Relaxed structures: MgTaNbO6

Films of MgTaNbO6 with (100) faces were cut to different thicknesses. Each has the bulk's composition, and bare surfaces. The in-plane lattice was held at the bulk's, and all atoms relaxed.

The (100) surface of MgTaNbO6 (P-421m), 4.7 Å film, relaxed in PBEsol:
18
Lattice="4.727 0 0 0 9.1651 0 0 0 17.2795" pbc="T T F"
O 4.09 5.23 6.429
O 3.739 2.3 6.542
O 4.052 8.535 6.452
Nb 4.444 0.783 7.481
Ta 4.486 3.81 7.484
Mg 4.516 6.87 7.484
O 1.02 2.304 8.093
O 1.006 5.253 8.326
O 1.009 8.479 8.305
O 3.372 0.686 8.974
O 3.37 3.912 8.954
O 3.384 6.862 9.187
Mg 2.153 2.295 9.796
Ta 2.123 5.355 9.795
Nb 2.081 8.382 9.799
O 1.375 6.865 10.737
O 1.688 0.63 10.827
O 1.726 3.936 10.85

The (100) surface of MgTaNbO6 (P-421m), 7.1 Å film, relaxed in PBEsol:
27
Lattice="4.727 0 0 0 9.1651 0 0 0 19.643" pbc="T T F"
O 4.229 5.209 6.422
O 4.254 8.543 6.425
O 3.95 2.291 6.522
Mg 0.052 6.863 7.394
Nb 4.605 0.772 7.497
Ta 4.619 3.816 7.518
O 1.134 2.304 8.141
O 1.135 5.209 8.338
O 1.148 8.544 8.345
O 3.399 0.7 8.933
O 3.391 3.88 8.937
O 3.352 6.863 8.979
Mg 2.364 2.284 9.821
Ta 2.364 5.385 9.821
Nb 2.364 8.365 9.821
O 1.328 0.7 10.71
O 1.336 3.88 10.706
O 1.375 6.863 10.664
O 3.592 5.209 11.305
O 3.579 8.544 11.298
O 3.593 2.304 11.502
Nb 0.122 0.772 12.146
Ta 0.108 3.816 12.125
Mg 4.675 6.863 12.249
O 0.777 2.291 13.121
O 0.498 5.209 13.221
O 0.473 8.543 13.218

The (100) surface of MgTaNbO6 (P-421m), 9.5 Å film, relaxed in PBEsol:
36
Lattice="4.727 0 0 0 9.1651 0 0 0 22.0065" pbc="T T F"
O 4.17 5.216 6.408
O 4.177 8.558 6.395
O 3.833 2.312 6.529
Mg 4.645 6.875 7.417
Nb 4.495 0.791 7.465
Ta 4.553 3.838 7.517
O 1.052 2.29 8.099
O 1.035 8.491 8.342
O 1.054 5.225 8.369
O 3.305 0.694 8.906
O 3.315 3.886 8.917
O 3.248 6.877 8.963
Mg 2.224 2.301 9.763
Ta 2.297 5.388 9.839
Nb 2.19 8.417 9.816
O 1.336 0.686 10.743
O 1.338 3.904 10.748
O 1.366 6.877 10.717
O 3.729 2.288 11.29
O 3.702 5.261 11.259
O 3.7 8.479 11.264
Nb 4.554 0.748 12.191
Ta 4.66 3.777 12.167
Mg 4.587 6.864 12.243
O 0.885 2.288 13.043
O 0.951 5.279 13.089
O 0.942 8.471 13.101
O 3.418 3.94 13.637
O 3.398 0.674 13.664
O 3.416 6.875 13.907
Ta 2.19 5.327 14.49
Nb 2.132 8.374 14.542
Mg 2.281 2.29 14.59
O 1.469 6.853 15.477
O 1.814 0.607 15.611
O 1.806 3.949 15.598
